Relaxed structures: Fe5CoPt4

In Fe5CoPt4, a fraction x of the Pt atoms was replaced by Pd. Every composition used one cell of 10 atoms with 4 of these sites, and the atoms and the lattice relaxed.

Fe5CoPt4 (Pmmm), spin-polarized, relaxed in r2SCAN:
{"group": "Pmmm", "cell": {"a": 2.748, "b": 3.59, "c": 13.68}, "sites": [["Co", "1h", 0.5, 0.5, 0.5], ["Fe", "1a", 0, 0, 0], ["Fe", "2q", 0, 0, 0.2061], ["Fe", "2q", 0, 0, 0.4104], ["Pt", "2t", 0.5, 0.5, 0.1017], ["Pt", "2t", 0.5, 0.5, 0.3064]]}

Fe5CoPdPt3 (Pmm2), spin-polarized, relaxed in PBEsol:
{"group": "Pmm2", "cell": {"a": 2.663, "b": 3.65, "c": 13.276}, "sites": [["Co", "1d", 0.5, 0.5, 0.4998], ["Fe", "1a", 0, 0, 0.2058], ["Fe", "1a", 0, 0, 0.4102], ["Fe", "1a", 0, 0, 0.5896], ["Fe", "1a", 0, 0, 0.795], ["Fe", "1a", 0, 0, 0.9994], ["Pd", "1d", 0.5, 0.5, 0.102], ["Pt", "1d", 0.5, 0.5, 0.3067], ["Pt", "1d", 0.5, 0.5, 0.6924], ["Pt", "1d", 0.5, 0.5, 0.899]]}

Fe5CoPd2Pt2 (Pmm2), spin-polarized, relaxed in PBEsol:
{"group": "Pmm2", "cell": {"a": 2.662, "b": 3.638, "c": 13.283}, "sites": [["Co", "1d", 0.5, 0.5, 0.5004], ["Fe", "1a", 0, 0, 0.2057], ["Fe", "1a", 0, 0, 0.4105], ["Fe", "1a", 0, 0, 0.5888], ["Fe", "1a", 0, 0, 0.7956], ["Fe", "1a", 0, 0, 0.9991], ["Pd", "1d", 0.5, 0.5, 0.1019], ["Pd", "1d", 0.5, 0.5, 0.6928], ["Pt", "1d", 0.5, 0.5, 0.3069], ["Pt", "1d", 0.5, 0.5, 0.8982]]}

Fe5CoPd4 (Pmmm), spin-polarized, relaxed in PBEsol:
{"group": "Pmmm", "cell": {"a": 2.651, "b": 3.632, "c": 13.256}, "sites": [["Co", "1h", 0.5, 0.5, 0.5], ["Fe", "1a", 0, 0, 0], ["Fe", "2q", 0, 0, 0.2048], ["Fe", "2q", 0, 0, 0.4111], ["Pd", "2t", 0.5, 0.5, 0.1017], ["Pd", "2t", 0.5, 0.5, 0.3063]]}
